Co4IrSi10 (C2/m)

Co4IrSi10 was derived from Co4NiSi10 (C2/m; itself made from CoSi2 by substitution) by replacing Ni by Ir.

How was it computed?
PBE: plane-wave DFT, gave the structure
MACE-MPA-0: machine-learned potential, relaxed for itself
r2SCAN: meta-GGA DFT, relaxed for itself

Computing times, on virtual CPUs of a shared Intel Xeon (Granite Rapids) server
Method | k-points | One run
PBE | 8×8×8 | 2.1 min on 8 CPUs
r2SCAN | 8×8×8 | 4.3 min on 2 CPUs
MACE-MPA-0 | n/a | under 1 s on 1 CPU
One run is the wall time to compute the 15-atom cell from scratch, at fixed geometry with those k-points, plus any analysis of its bands, orbitals and charges, which differs between methods.

The density of states is a broadened average over interpolated bands, and can be 20% or more from the value at the Fermi level itself. The properties listed below are for a state with no moment on Co.

What does the calculation predict?
Formation energy (eV/atom): PBE gives −0.464, MACE-MPA-0 gives −0.485, r2SCAN gives −0.428
Volume per atom (Å³): PBE gives 13.35, MACE-MPA-0 gives 13.45, r2SCAN gives 13.02
Bulk modulus (GPa): MACE-MPA-0 gives 178
Density of states within 0.4 eV of E_F (states/eV per atom): PBE gives 0.36, r2SCAN gives 0.31

It has no band gap in PBE, and the states at the Fermi level are mainly Si p and Co d.

What is known of its stability?
At 0 K, MACE-MPA-0 finds no imaginary vibration in a supercell of 60 atoms.

Where are the atoms?
The crystal is monoclinic (C2/m). Its primitive cell in extended XYZ format, in Å:
15
Lattice="0 -3.8163 0 -6.3353 1.9081 -0.071 -1.8197 -1.9082 -8.3003" pbc="T T T"
Si -0.667 -3.816 -1.398
Si -1.778 -3.816 -3.739
Si -2.958 -3.816 -6.107
Si -2.422 -1.908 -0.495
Si -3.517 -1.908 -2.933
Si -4.638 -1.908 -5.438
Si -5.733 -1.908 -7.876
Si -5.197 0 -2.264
Si -6.377 0 -4.632
Si -7.488 0 -6.973
Co -2.347 -1.908 -4.932
Co -2.954 0 -1.71
Co -5.201 -3.816 -6.662
Co -5.808 -1.908 -3.439
Ir 0 -1.908 0